Relaxed structures: GeSiC2

A uniaxial stress strained GeSiC2 along [11-20]. Positive strain is tensile. Indices refer to the conventional cell of the ordered crystal (P-6m2). The atoms and the rest of the lattice relaxed, so that the only stress is the imposed one.

GeSiC2 (P-6m2), relaxed in r2SCAN+rVV10 (VASP):
{"group": "P-6m2", "cell": {"a": 3.162, "c": 7.0}, "sites": [["C", "1b", 0, 0, 0.5], ["C", "1c", "1/3", "2/3", 0], ["Ge", "1a", 0, 0, 0], ["Si", "1f", "2/3", "1/3", 0.5]]}

GeSiC2 (P-6m2), relaxed in HSE06+D3(BJ) (VASP):
{"group": "P-6m2", "cell": {"a": 3.133, "c": 6.601}, "sites": [["C", "1b", 0, 0, 0.5], ["C", "1c", "1/3", "2/3", 0], ["Ge", "1a", 0, 0, 0], ["Si", "1f", "2/3", "1/3", 0.5]]}

GeSiC2 (P-6m2), -1% uniaxial strain along [11-20], relaxed in r2SCAN+D3(BJ) (VASP):
{"group": "Amm2", "cell": {"a": 6.992, "b": 3.115, "c": 5.468}, "sites": [["C", "2a", 0, 0, 0.6722], ["C", "2b", 0.5, 0, 0.9959], ["Ge", "2a", 0, 0, 0.0039], ["Si", "2b", 0.5, 0, 0.328]]}

GeSiC2 (P-6m2), -0.5% uniaxial strain along [11-20], relaxed in r2SCAN+D3(BJ) (VASP):
{"group": "Amm2", "cell": {"a": 6.99, "b": 3.131, "c": 5.459}, "sites": [["C", "2a", 0, 0, 0.6695], ["C", "2b", 0.5, 0, 0.9979], ["Ge", "2a", 0, 0, 0.002], ["Si", "2b", 0.5, 0, 0.3306]]}

GeSiC2 (P-6m2), -0.5% uniaxial strain along [11-20], relaxed in rev-vdW-DF2 (Quantum ESPRESSO):
{"group": "Amm2", "cell": {"a": 6.926, "b": 3.154, "c": 5.499}, "sites": [["C", "2a", 0, 0, 0.6691], ["C", "2b", 0.5, 0, 0.9983], ["Ge", "2a", 0, 0, 0.0016], ["Si", "2b", 0.5, 0, 0.331]]}

GeSiC2 (P-6m2), -0.5% uniaxial strain along [11-20], relaxed in r2SCAN+rVV10 (VASP):
{"group": "Amm2", "cell": {"a": 6.992, "b": 3.146, "c": 5.485}, "sites": [["C", "2a", 0, 0, 0.669], ["C", "2b", 0.5, 0, 0.9984], ["Ge", "2a", 0, 0, 0.0014], ["Si", "2b", 0.5, 0, 0.3312]]}

GeSiC2 (P-6m2), -0.5% uniaxial strain along [11-20], relaxed in HSE06+D3(BJ) (VASP):
{"group": "Amm2", "cell": {"a": 6.588, "b": 3.118, "c": 5.437}, "sites": [["C", "2a", 0, 0, 0.6689], ["C", "2b", 0.5, 0, 0.9985], ["Ge", "2a", 0, 0, 0.0014], ["Si", "2b", 0.5, 0, 0.3312]]}

GeSiC2 (P-6m2), +0.5% uniaxial strain along [11-20], relaxed in r2SCAN+D3(BJ) (VASP):
{"group": "Amm2", "cell": {"a": 6.991, "b": 3.162, "c": 5.441}, "sites": [["C", "2a", 0, 0, 0.3374], ["C", "2b", 0.5, 0, 0.9967], ["Ge", "2a", 0, 0, 0.0033], ["Si", "2b", 0.5, 0, 0.6627]]}

GeSiC2 (P-6m2), +0.5% uniaxial strain along [11-20], relaxed in rev-vdW-DF2 (Quantum ESPRESSO):
{"group": "Amm2", "cell": {"a": 6.919, "b": 3.185, "c": 5.481}, "sites": [["C", "2a", 0, 0, 0.3358], ["C", "2b", 0.5, 0, 0.9982], ["Ge", "2a", 0, 0, 0.0017], ["Si", "2b", 0.5, 0, 0.6642]]}

GeSiC2 (P-6m2), +0.5% uniaxial strain along [11-20], relaxed in r2SCAN+rVV10 (VASP):
{"group": "Amm2", "cell": {"a": 6.988, "b": 3.177, "c": 5.467}, "sites": [["C", "2a", 0, 0, 0.3358], ["C", "2b", 0.5, 0, 0.9982], ["Ge", "2a", 0, 0, 0.0016], ["Si", "2b", 0.5, 0, 0.6643]]}

GeSiC2 (P-6m2), +0.5% uniaxial strain along [11-20], relaxed in HSE06+D3(BJ) (VASP):
{"group": "Amm2", "cell": {"a": 6.586, "b": 3.149, "c": 5.418}, "sites": [["C", "2a", 0, 0, 0.3359], ["C", "2b", 0.5, 0, 0.9982], ["Ge", "2a", 0, 0, 0.0017], ["Si", "2b", 0.5, 0, 0.6642]]}

GeSiC2 (P-6m2), +1% uniaxial strain along [11-20], relaxed in r2SCAN+D3(BJ) (VASP):
{"group": "Amm2", "cell": {"a": 6.988, "b": 3.178, "c": 5.433}, "sites": [["C", "2a", 0, 0, 0.3394], ["C", "2b", 0.5, 0, 0.9953], ["Ge", "2a", 0, 0, 0.0045], ["Si", "2b", 0.5, 0, 0.6608]]}

GeSiC2 (P-6m2), +1% uniaxial strain along [11-20], other dimensions held, relaxed in r2SCAN+D3(BJ) (VASP):
{"group": "Amm2", "cell": {"a": 6.992, "b": 3.178, "c": 5.45}, "sites": [["C", "2a", 0, 0, 0.3372], ["C", "2b", 0.5, 0, 0.9972], ["Ge", "2a", 0, 0, 0.0027], ["Si", "2b", 0.5, 0, 0.6629]]}

GeSiC2 (P-6m2), +1% uniaxial strain along [11-20], other dimensions held, relaxed in rev-vdW-DF2 (Quantum ESPRESSO):
{"group": "Amm2", "cell": {"a": 6.922, "b": 3.201, "c": 5.49}, "sites": [["C", "2a", 0, 0, 0.3363], ["C", "2b", 0.5, 0, 0.9981], ["Ge", "2a", 0, 0, 0.0018], ["Si", "2b", 0.5, 0, 0.6638]]}

GeSiC2 (P-6m2), +1% uniaxial strain along [11-20], other dimensions held, relaxed in r2SCAN+rVV10 (VASP):
{"group": "Amm2", "cell": {"a": 6.99, "b": 3.193, "c": 5.476}, "sites": [["C", "2a", 0, 0, 0.3371], ["C", "2b", 0.5, 0, 0.9972], ["Ge", "2a", 0, 0, 0.0026], ["Si", "2b", 0.5, 0, 0.663]]}

GeSiC2 (P-6m2), +1% uniaxial strain along [11-20], other dimensions held, relaxed in HSE06+D3(BJ) (VASP):
{"group": "Amm2", "cell": {"a": 6.587, "b": 3.165, "c": 5.427}, "sites": [["C", "2a", 0, 0, 0.3372], ["C", "2b", 0.5, 0, 0.9972], ["Ge", "2a", 0, 0, 0.0027], ["Si", "2b", 0.5, 0, 0.6629]]}
